Tl2AuI3Br2 (P-1)

Tl2AuI3Br2 was derived from K2AuI5 (C2/m) by replacing 40% of the I by Br in an ordered pattern, then replacing K by Tl.

Method
Structure relaxed by r2SCAN in the program VASP. Also run on that structure: G0W0@r2SCAN (VASP).

Computing times, on virtual CPUs of a shared Intel Xeon server
Method | k-points | One run
r2SCAN (VASP) | 4×4×4 | not given
r2SCAN (GPAW) | 4×4×4 | 5.3 min on 4 CPUs
HSE06 (VASP) | 3×3×3 | not given
LC-ωPBE (VASP) | 2×2×2 | not given
G0W0@r2SCAN (VASP) | 2×2×2 | not given
evGW0@r2SCAN (VASP) | 2×2×2 | not given
One run is the wall time to compute the 8-atom cell from scratch, at fixed geometry with those k-points, plus any analysis of its bands, orbitals and charges, which differs between methods. Semilocal runs correct the energies, forces and stresses of HSE06 (VASP) for a coarse k-mesh, and a single run's time leaves them out.

A machine-learned potential finds that this structure, once disturbed, distorts and gains at least 28 meV per atom. The G0W0@r2SCAN gap is rough, as its basis and k-mesh aren't fully converged. Spin-orbit coupling is left out of the properties listed below, though the crystal holds I and Tl. The formation energy's elemental references include the Br2 molecule and the I2 molecule.

Properties
Property | r2SCAN | G0W0@r2SCAN
Band gap (eV) | 0.48 | 1.05
Formation energy (eV/atom) | −0.632 | n/a
Volume per atom (Å³) | 37.72 | n/a
Harmonic-mean hole mass (m_e) | 0.24 | n/a

In r2SCAN the gap is indirect; the valence edge is mainly I p; the conduction edge is mainly Au d, I p and Br p. The self-consistent evGW0@r2SCAN in the program VASP gives a band gap of 1.14 eV. LC-ωPBE typically makes a semiconductor's gap 4.5 eV too wide. The hybrid LC-ωPBE in the program VASP disagrees on the band gap, giving 4.77 eV. The hybrid HSE06 in the program VASP disagrees on the volume per atom, giving 40.92 Å³. The machine-learned potential PET-MAD-S 1.6 has no result, as it relaxes the parent to another structure.

Structure
{"space_group": "P-1 (No. 2)", "abc_angstrom": [6.887, 7.138, 7.58], "angles": [111.54, 115.74, 93.17], "sites": [["Tl", "2i", 0.3916, 0.2524, 0.6951], ["I", "1g", 0, 0.5, 0.5], ["Br", "2i", 0.0691, 0.8232, 0.2393], ["I", "2i", 0.4317, 0.2097, 0.2307], ["Au", "1a", 0, 0, 0]]}